Relaxed structures: VZn3

Hydrostatic pressure was applied to VZn3. The atoms and the lattice relaxed at each pressure.

VZn3 (Pm-3m), at 2 GPa, relaxed in PBEsol (VASP):
{"group": "Pm-3m", "cell": {"a": 3.748}, "sites": [["V", "1a", 0, 0, 0], ["Zn", "3c", 0, 0.5, 0.5]]}

VZn3 (Pm-3m), at 2 GPa, relaxed in LDA (GPAW):
{"group": "Pm-3m", "cell": {"a": 3.694}, "sites": [["V", "1a", 0, 0, 0], ["Zn", "3c", 0, 0.5, 0.5]]}

VZn3 (Pm-3m), at 4 GPa, relaxed in PBEsol (VASP):
{"group": "Pm-3m", "cell": {"a": 3.731}, "sites": [["V", "1a", 0, 0, 0], ["Zn", "3c", 0, 0.5, 0.5]]}

VZn3 (Pm-3m), at 4 GPa, relaxed in LDA (GPAW):
{"group": "Pm-3m", "cell": {"a": 3.679}, "sites": [["V", "1a", 0, 0, 0], ["Zn", "3c", 0, 0.5, 0.5]]}

VZn3 (Pm-3m), at 8 GPa, relaxed in PBEsol (VASP):
{"group": "Pm-3m", "cell": {"a": 3.7}, "sites": [["V", "1a", 0, 0, 0], ["Zn", "3c", 0, 0.5, 0.5]]}

VZn3 (Pm-3m), at 8 GPa, relaxed in LDA (GPAW):
{"group": "Pm-3m", "cell": {"a": 3.652}, "sites": [["V", "1a", 0, 0, 0], ["Zn", "3c", 0, 0.5, 0.5]]}
